Relaxed structures: CoPdNi

Films of CoPdNi with (100) faces were cut to different thicknesses. Each has the bulk's composition, and bare surfaces. The in-plane lattice was held at the bulk's, and all atoms relaxed.

The (100) surface of CoPdNi (I4mm), 3.9 Å film, spin-polarized, relaxed in PBE (VASP):
9
Lattice="10.8269 0 0 0 2.6305 0 0 0 15.6305" pbc="T T F"
Pd 1.771 1.315 6.421
Co 5.249 1.315 6.702
Ni 9.222 1.315 6.655
Co 0.039 0 7.815
Ni 3.549 0 7.815
Pd 7.235 0 7.815
Co 5.249 1.315 8.928
Ni 9.222 1.315 8.975
Pd 1.771 1.315 9.21

The (100) surface of CoPdNi (I4mm), 5.3 Å film, spin-polarized, relaxed in PBE (VASP):
12
Lattice="10.8269 0 0 0 2.6305 0 0 0 16.9458" pbc="T T F"
Pd 1.596 1.315 6.632
Co 5.173 1.315 6.566
Ni 9.455 1.315 6.691
Pd 7.29 0 7.357
Ni 3.544 0 7.787
Co 0.009 0 8.13
Co 5.422 1.315 8.816
Ni 8.958 1.315 9.159
Pd 1.877 1.315 9.588
Ni 4.041 0 10.255
Pd 7.009 0 10.314
Co 10.586 0 10.379

The (100) surface of CoPdNi (I4mm), 6.6 Å film, spin-polarized, relaxed in PBE (VASP):
15
Lattice="10.8269 0 0 0 2.6305 0 0 0 18.261" pbc="T T F"
Pd 1.718 1.315 6.484
Co 5.296 1.315 6.718
Ni 9.219 1.315 6.692
Pd 7.225 0 7.686
Ni 3.661 0 7.789
Co 10.777 0 7.9
Pd 1.839 1.315 9.131
Co 5.314 1.315 9.131
Ni 9.084 1.315 9.131
Co 10.777 0 10.361
Ni 3.661 0 10.472
Pd 7.225 0 10.575
Co 5.296 1.315 11.544
Ni 9.219 1.315 11.569
Pd 1.718 1.315 11.777
